Computed properties of NbAsS (Immm)

This crystal was built from NbPS (Immm) by replacing P by As.

Our DFT code relaxed the cell in r2SCAN, with our DFT code's soft PAW datasets, plane waves to 500 eV, Gaussian smearing of 0.1 eV. A copy was also relaxed with the hybrid HSE06 (our DFT code), PBEsol (our DFT code) and the machine-learned potential PET-MAD-S 1.6.

Computing times, on virtual CPUs of a shared AMD EPYC server
Method | k-points | One run
r2SCAN (our DFT code) | 12×12×12 | 2.3 min on 1 CPU
r2SCAN (VASP) | 12×12×12 | not given
PBEsol (our DFT code) | 12×12×12 | 94 s on 1 CPU
r2SCAN+D3(BJ)+SOC (our DFT code) | 12×12×12 | 2.8 min on 4 CPUs
HSE06 (our DFT code) | 10×10×10 | 43 s on 12 CPUs
HISS (our DFT code) | 10×10×10 | 42 s on 12 CPUs
PET-MAD-S 1.6 | n/a | under 1 s on 1 CPU
One run is the wall time to compute the 6-atom cell from scratch, at fixed geometry with those k-points, plus any analysis of its bands, orbitals and charges, which differs between methods.

The formation energy's elemental references include the S8 molecule. HSE06 tends to make a metal's bands too wide and its moments too large, so a GGA is often nearer to measurement. The density of states is a broadened average over interpolated bands, and can be 20% or more from the value at the Fermi level itself.

The crystal is orthorhombic, Immm (No. 71), with a = 3.545 Å, b = 4.990 Å, c = 11.947 Å. Its sites are As 4g (0, 0.246, 0); S 4j (1/2, 0, 0.2117); Nb 4i (0, 0, 0.3682).

At 0 K, r2SCAN finds no imaginary vibration at the zone centre, though PBEsol finds it unstable, with imaginary vibration at the zone centre (down to 49i cm⁻¹).

Formation energy (eV/atom): r2SCAN gives −0.820, HSE06 gives −0.792, PBEsol gives −0.769, PET-MAD-S 1.6 gives −0.885
Volume per atom (Å³): r2SCAN gives 17.61, HSE06 gives 17.18, PBEsol gives 17.03, PET-MAD-S 1.6 gives 17.65
Bulk modulus (GPa): PET-MAD-S 1.6 gives 115
Density of states at E_F (states/eV per atom): r2SCAN gives 0.77, HSE06 gives 0.63, PBEsol gives 0.74
Highest phonon at Γ (cm⁻¹): r2SCAN gives 313, HSE06 gives 325, PBEsol gives 320, PET-MAD-S 1.6 gives 317

It has no band gap in r2SCAN, and the states at the Fermi level are mainly Nb d. It has none in HSE06 or HISS either. The hybrid HISS in our DFT code disagrees on the density of states at E_F, giving 0.10 states/eV per atom.